Orthorhombic HoNiPb from first principles

The starting structure is Materials Project mp-1212092.

VASP relaxed the atoms and the lattice in PBE, with PBE PAW potentials (Ni_pv, Ho_3, Pb_d), a 520 eV cutoff, Gaussian smearing of 0.1 eV and 4×6×4 k-points along the computed cell's own vectors. The spins are collinear and spin–orbit coupling is left out, so no moment has an orbital part. An atom's moment is the part within a sphere round it, so the atoms' moments needn't add up to the cell's.

Computing times, on virtual CPUs of a shared Intel Xeon server
Method | k-points | Work | Runs | Total CPU time
PBE (VASP) | 4×6×4 | 1 cell of 12 atoms, relaxed | 6 | 8 h
A total includes any relaxation, mostly from another method's geometry, and further runs for band edges, spin states, other properties or references, whose cells and meshes can differ.

The 4f electrons of Ho are frozen in the core, as in Ho³⁺, so no computed moment includes theirs. By Hund's rules the free ion has 10 μB, from spin and orbit together, and a crystal's field can lower that. The PBE formation energy is against the pure elements, each relaxed by the same method, and has no fitted corrections. In a test on known compounds, such values lay typically 0.05 eV per atom from measured enthalpies, and over 0.18 in one case of ten. It doesn't show whether the crystal is stable against other compounds.

The crystal is orthorhombic (Pnma). Its 12-atom cell in JSON:
{"lattice_angstrom": [[7.1496, 0.0, 0.0], [0.0, 4.5446, 0.0], [0.0, 0.0, 7.8049]], "species": ["Ni", "Ni", "Ni", "Ni", "Ho", "Ho", "Ho", "Ho", "Pb", "Pb", "Pb", "Pb"], "fractional": [[0.7862, 0.25, 0.9163], [0.2138, 0.75, 0.0837], [0.7138, 0.75, 0.4163], [0.2862, 0.25, 0.5837], [0.5122, 0.25, 0.2008], [0.4878, 0.75, 0.7992], [0.9878, 0.75, 0.7008], [0.0122, 0.25, 0.2992], [0.6885, 0.25, 0.5868], [0.3115, 0.75, 0.4132], [0.8115, 0.75, 0.0868], [0.1885, 0.25, 0.9132]]}

Spin moments in μB, without the 4f electrons of Ho, in the same order of atoms:
PBE: 0.00 0.00 0.00 0.00 0.00 0.00 0.00 0.00 0.00 0.00 0.00 0.00

Net spin moment of the 12-atom cell, without the 4f electrons of Ho: PBE gives 0.00 μB
Formation energy: PBE gives −0.411 eV/atom
Volume: PBE gives 21.13 Å³ per atom

In PBE the state given has no atom with a moment of 0.1 μB or more, and no gap or one of under 0.1 eV. Its spins started with sizes of 1.5 μB on Ni. The crystal was first relaxed from a start with parallel spins, and two other patterns of signs were then tried at that geometry. Both ended with much the same moments as the first. An order that wasn't tried may lie lower. The relaxation kept the symmetry of the atoms and their starting spins. Any distortions of under 0.02 Å were then averaged out.